Nb3TiO8 (P2/m)

The starting structure is that of NbO2 (P4_2/mnm), with 1/4 of the Nb replaced by Ti in one ordered arrangement.

Structure relaxed by PBEsol in the program Quantum ESPRESSO. Relaxed separately: the machine-learned potential MACE-MPA-0.

Computing times, on virtual CPUs of a shared server
Method | k-points | One run
PBEsol (Quantum ESPRESSO) | 7×12×4 | 4.3 min on 16 CPUs
MACE-MPA-0 | n/a | under 1 s on 1 CPU
One run is the wall time to compute the 12-atom cell from scratch, at fixed geometry with those k-points, plus any analysis of its bands, orbitals and charges, which differs between methods.

A machine-learned potential finds that this structure, once disturbed, distorts and gains at least 13 meV per atom. The density of states is a broadened average over interpolated bands, and can be 20% or more from the value at the Fermi level itself. The k-mesh alone can make changes of about 3% in the density of states, so its trend here is hardly resolved.

The crystal is monoclinic, P2/m (No. 10), with a = 4.822 Å, b = 2.919 Å, c = 9.635 Å, β = 90.7°. Its sites are O 2m (0.287, 0, 0.351), 2n (0.189, 1/2, 0.098), 2m (0.704, 0, 0.141), 2n (0.217, 1/2, 0.606); Ti 1a (0, 0, 0); Nb 2n (0.494, 1/2, 0.242), 1c (0, 0, 1/2).

At 0 K, MACE-MPA-0 finds it unstable, with imaginary vibration in a supercell of 48 atoms (down to 144i cm⁻¹).

Property | Method and value
Formation energy (eV/atom) | PBEsol gives −2.740, MACE-MPA-0 gives −2.736
Volume per atom (Å³) | PBEsol gives 11.30, MACE-MPA-0 gives 11.88
Bulk modulus (GPa) | MACE-MPA-0 gives 217
Density of states within 0.4 eV of E_F (states/eV per atom) | PBEsol gives 0.47

It has no band gap in PBEsol, and the states at the Fermi level are mainly Nb d and Ti d.